Crystal record: CaLa7Zn2 (Amm2)

CaLa7Zn2 was built from Sr4Zn (I4/mmm) by replacing Sr by Ca, then replacing 87.5% of the Ca by La in an ordered pattern.

The geometry is from r2SCAN (500 eV cutoff) under symmetry constraints. Values from PBEsol and the machine-learned potential SevenNet-0 follow a separate relaxation.

Computing times, on virtual CPUs of a shared AMD EPYC server
Method | k-points | One run
r2SCAN | 6×6×6 | 4.8 min on 1 CPU
PBEsol | 6×6×6 | 2.5 min on 1 CPU
SevenNet-0 | n/a | under 1 s on 1 CPU
One run is the wall time to compute the 10-atom cell from scratch, at fixed geometry with those k-points, plus any analysis of its bands, orbitals and charges, which differs between methods.

The density of states is a broadened average over interpolated bands, and can be 20% or more from the value at the Fermi level itself.

data_CaLa7Zn2
_symmetry_space_group_name_H-M 'Amm2'
_symmetry_Int_Tables_number 38
_cell_length_a 5.388
_cell_length_b 5.397
_cell_length_c 23.085
_cell_angle_alpha 90
_cell_angle_beta 90
_cell_angle_gamma 90
loop_
_atom_site_label
_atom_site_fract_x
_atom_site_fract_y
_atom_site_fract_z
Zn1 0 0 0.9979
Zn2 0.5 0 0.498
La1 0 0 0.8086
La2 0.5 0 0.3094
La3 0.5 0 0.7015
Ca1 0 0 0.1946
La4 0 0 0.5755
La5 0.5 0 0.0722
La6 0.5 0 0.9177
La7 0 0 0.4247

At 0 K, r2SCAN finds no imaginary vibration at the zone centre. Its r2SCAN energy of mixing from Ca4Zn and La4Zn in the I4/mmm structure is +26 meV/atom.

Formation energy (eV/atom): r2SCAN gives −0.102, PBEsol gives −0.076, SevenNet-0 gives −0.101
Volume per atom (Å³): r2SCAN gives 33.56, PBEsol gives 31.14, SevenNet-0 gives 33.25
Bulk modulus (GPa): SevenNet-0 gives 27
Density of states within 0.4 eV of E_F (states/eV per atom): r2SCAN gives 1.31, PBEsol gives 1.36

It has no band gap in r2SCAN, and the states at the Fermi level are mainly La d.